Relaxed structures: ZrHfN2

One point defect at a time was put into ZrHfN2: N vacancy (next to 4 Hf and 2 Zr); Hf vacancy; Hf-on-Zr antisite. The perfect cell has 32 atoms. Its lattice was held, and the atoms relaxed.

A neutral N vacancy (next to 4 Hf and 2 Zr) in ZrHfN2 (P4/mmm), 32-atom cell, relaxed in PBEsol (Quantum ESPRESSO):
{"group": "I4/mmm", "cell": {"a": 9.043, "c": 9.058}, "sites": [["Hf", "8i", 0, 0.2547, 0], ["Hf", "8j", 0, 0.2488, 0.5], ["N", "2b", 0, 0, 0.5], ["N", "4c", 0, 0.5, 0], ["N", "8h", 0.248, 0.248, 0.5], ["N", "16n", 0, 0.2511, 0.2508], ["Zr", "4d", 0, 0.5, 0.25], ["Zr", "4e", 0, 0, 0.2473], ["Zr", "8f", 0.25, 0.25, 0.25]]}

A neutral Hf vacancy in ZrHfN2 (P4/mmm), 32-atom cell, relaxed in PBEsol (Quantum ESPRESSO):
{"group": "I4/mmm", "cell": {"a": 9.043, "c": 9.058}, "sites": [["Hf", "2b", 0, 0, 0.5], ["Hf", "4c", 0, 0.5, 0], ["Hf", "8h", 0.2458, 0.2458, 0], ["N", "4d", 0, 0.5, 0.25], ["N", "4e", 0, 0, 0.2588], ["N", "8f", 0.25, 0.25, 0.25], ["N", "8i", 0, 0.2575, 0], ["N", "8j", 0, 0.2501, 0.5], ["Zr", "16n", 0, 0.2463, 0.2465]]}

A neutral Hf-on-Zr antisite in ZrHfN2 (P4/mmm), 32-atom cell, relaxed in PBEsol (Quantum ESPRESSO):
{"group": "I4/mmm", "cell": {"a": 9.043, "c": 9.058}, "sites": [["Hf", "2a", 0, 0, 0], ["Hf", "16n", 0, 0.2507, 0.2508], ["N", "4d", 0, 0.5, 0.25], ["N", "4e", 0, 0, 0.2464], ["N", "8f", 0.25, 0.25, 0.25], ["N", "8i", 0, 0.2463, 0], ["N", "8j", 0, 0.25, 0.5], ["Zr", "2b", 0, 0, 0.5], ["Zr", "4c", 0, 0.5, 0], ["Zr", "8h", 0.2491, 0.2491, 0.5]]}
